Crystal record: Ba4Ge2Se4Te3S (Pm)

Ba4Ge2Se4Te3S was derived from Ba2GeSe2Te2 (P21/m) by replacing 25% of the Te by S in an ordered pattern.

How was it computed?
r2SCAN: meta-GGA DFT (VASP), gave the structure
HSE06@PBE: hybrid DFT (GPAW), at the r2SCAN geometry

Computing times, on virtual CPUs of a shared server
Method | k-points | One run
r2SCAN (VASP) | 4×4×3 | not given
r2SCAN (GPAW) | 4×4×3 | 12 min on 8 CPUs
HSE06@PBE (GPAW) | 2×2×2 | 3.3 min on 4 CPUs
One run is the wall time to compute the 14-atom cell from scratch, at fixed geometry with those k-points, plus any analysis of its bands, orbitals and charges, which differs between methods.

Spin-orbit coupling is left out of the properties listed below, though the crystal holds Te. The formation energy's elemental references include the S8 molecule.

What does the calculation predict?
Band gap (eV): r2SCAN gives 1.41, HSE06@PBE gives 1.81
Formation energy (eV/atom): r2SCAN gives −1.490
Volume per atom (Å³): r2SCAN gives 33.64
Harmonic-mean electron mass (m_e): r2SCAN gives 0.490

In r2SCAN the gap is direct; the valence edge is mainly Te p and Se p. Local-orbital PBEsol in the program SIESTA disagrees on the band gap, giving 0.79 eV. PBEsol in the program VASP disagrees on the band gap, giving 0.90 eV.

What is known of its stability?
At 0 K, the machine-learned potential MACE-MPA-0 finds it unstable, with imaginary vibration at the zone centre (down to 51i cm⁻¹). Its r2SCAN energy of mixing from Ba2GeSe2Te2 and Ba2GeSe2S2 in the P21/m structure is +8 meV/atom.

Where are the atoms?
data_Ba4Ge2Se4Te3S
_symmetry_space_group_name_H-M 'Pm'
_symmetry_Int_Tables_number 6
_cell_length_a 7.308
_cell_length_b 7.251
_cell_length_c 9.345
_cell_angle_alpha 90
_cell_angle_beta 108
_cell_angle_gamma 90
loop_
_atom_site_label
_atom_site_fract_x
_atom_site_fract_y
_atom_site_fract_z
Ge1 0.2251 0 0.2845
Ge2 0.7911 0.5 0.7063
Se1 0.0069 0.25 0.232
Se2 0.996 0.2422 0.7633
S1 0.4206 0 0.1457
Te1 0.3741 0 0.5748
Te2 0.6301 0.5 0.4189
Te3 0.5889 0.5 0.8878
Ba1 0.7325 0 0.9413
Ba2 0.7869 0 0.4455
Ba3 0.2057 0.5 0.5451
Ba4 0.2392 0.5 0.0595